Relaxed structures: WO3

In WO3, one W atom in 8 was replaced by Zr or Sn. All runs used one cell of 32 atoms, in which the atoms and the lattice relaxed.

Zr substituting for W in WO3 (P-421m), 1 in 8, relaxed in r2SCAN:
32
Lattice="-0.0042 0.0042 -7.8408 -0.0002 -7.6507 -3.9162 -7.6549 0.004 -3.9246" pbc="T T T"
Zr -5.651 -5.826 -11.92
O -3.627 -5.795 -11.808
O -5.696 -3.745 -11.788
O -1.884 -7.636 -11.744
W -1.82 -5.567 -11.522
W -5.905 -1.979 -11.53
O -5.732 -5.745 -9.792
O -1.846 -5.676 -9.761
O -5.802 -1.958 -9.772
W -2.058 -1.767 -8.051
W -5.641 -5.836 -7.982
O -7.624 -5.769 -7.896
O -3.779 -5.768 -7.901
O -0.076 -5.785 -7.864
O -5.708 -3.852 -7.896
O -5.681 -0.199 -7.892
O -1.94 -7.623 -7.831
O -1.914 -3.776 -7.8
O -3.841 -1.941 -7.828
O -0.05 -1.911 -7.8
W -1.842 -5.576 -7.606
W -5.909 -2.006 -7.606
O -5.738 -5.739 -6.083
O -1.955 -1.871 -5.878
O -1.864 -5.678 -5.847
O -5.8 -1.979 -5.845
W -2.067 -1.759 -4.128
O -5.708 -0.047 -3.984
O -1.871 -3.768 -3.872
O -0.057 -1.955 -3.872
O -3.853 -1.885 -3.915
O -1.957 -1.868 -1.964

Zr substituting for W in WO3 (P-421m), 1 in 8, relaxed in PBEsol:
32
Lattice="-0.0024 0.0024 -7.782 -0.0002 -7.6641 -3.8886 -7.6665 0.0022 -3.8934" pbc="T T T"
Zr -5.656 -5.84 -11.798
O -1.89 -7.65 -11.658
O -3.639 -5.808 -11.724
O -5.702 -3.759 -11.703
W -1.821 -5.586 -11.462
W -5.905 -1.986 -11.469
O -5.766 -5.731 -9.717
O -1.856 -5.699 -9.684
O -5.798 -1.964 -9.693
W -2.056 -1.776 -7.966
W -5.648 -5.848 -7.895
O -1.942 -7.638 -7.774
O -7.637 -5.782 -7.83
O -3.787 -5.781 -7.837
O -0.071 -5.797 -7.81
O -5.714 -3.859 -7.83
O -3.846 -1.943 -7.769
O -5.688 -0.193 -7.836
O -1.918 -3.787 -7.748
O -0.045 -1.914 -7.748
W -1.844 -5.594 -7.575
W -5.91 -2.012 -7.574
O -5.77 -5.726 -6.022
O -1.866 -5.701 -5.799
O -5.798 -1.976 -5.796
O -1.948 -1.884 -5.844
W -2.063 -1.769 -4.074
O -1.874 -3.778 -3.851
O -0.054 -1.958 -3.851
O -3.858 -1.89 -3.886
O -5.715 -0.045 -3.948
O -1.953 -1.879 -1.957

Sn substituting for W in WO3 (P-421m), 1 in 8, spin-polarized, relaxed in r2SCAN (doubtful: the cells may differ in a second way, such as a distortion that only some of them made, so their differences needn't come from the stated change):
32
Lattice="-0.0089 0.0089 -7.7427 -0.0029 -7.6452 -3.8625 -7.654 0.006 -3.8802" pbc="T T T"
O -5.712 -5.76 -13.537
O -1.892 -7.63 -11.609
O -5.722 -3.76 -11.558
Sn -5.692 -5.781 -11.509
O -3.686 -5.75 -11.546
O -1.876 -5.695 -9.663
O -5.779 -1.953 -9.675
O -5.707 -5.765 -9.502
W -1.84 -5.58 -7.888
W -5.895 -1.937 -7.898
W -2.056 -1.768 -7.928
O -1.932 -7.626 -7.734
O -7.629 -5.752 -7.671
O -3.782 -5.751 -7.666
O -0.058 -5.756 -7.677
O -5.72 -3.843 -7.671
O -1.917 -3.782 -7.734
O -3.84 -1.935 -7.746
O -0.042 -1.907 -7.734
O -5.719 -0.141 -7.684
W -5.679 -5.793 -7.64
O -1.865 -5.699 -5.795
O -5.774 -1.951 -5.801
O -1.945 -1.879 -5.819
W -2.057 -1.767 -4.055
W -1.881 -5.583 -4.018
W -5.889 -1.987 -4.026
O -1.864 -3.78 -3.866
O -0.044 -1.96 -3.866
O -3.843 -1.895 -3.872
O -5.718 -0.045 -3.804
O -1.936 -1.888 -1.951

Sn substituting for W in WO3 (P-421m), 1 in 8, spin-polarized, relaxed in PBEsol (doubtful: the cells may differ in a second way, such as a distortion that only some of them made, so their differences needn't come from the stated change):
32
Lattice="-0.0048 0.0048 -7.7248 -0.0024 -7.6518 -3.8576 -7.6566 0.0024 -3.8673" pbc="T T T"
O -5.712 -5.769 -13.51
O -1.89 -7.639 -11.588
Sn -5.694 -5.787 -11.487
O -3.685 -5.76 -11.526
O -5.721 -3.765 -11.53
O -5.774 -1.96 -9.655
O -1.878 -5.707 -9.648
O -5.708 -5.773 -9.483
W -1.854 -5.599 -7.854
W -5.885 -1.948 -7.86
W -2.045 -1.782 -7.894
O -1.93 -7.635 -7.723
O -7.632 -5.761 -7.657
O -3.782 -5.759 -7.653
O -0.06 -5.763 -7.663
O -5.72 -3.849 -7.657
O -1.917 -3.789 -7.721
O -3.84 -1.939 -7.731
O -0.038 -1.91 -7.721
O -5.719 -0.144 -7.669
W -5.689 -5.792 -7.628
O -1.865 -5.71 -5.788
O -5.772 -1.952 -5.791
O -1.94 -1.887 -5.811
W -1.877 -5.598 -3.993
W -5.88 -1.976 -3.997
W -2.045 -1.782 -4.03
O -1.868 -3.785 -3.862
O -0.042 -1.959 -3.862
O -3.844 -1.899 -3.865
O -5.72 -0.047 -3.795
O -1.934 -1.893 -1.95
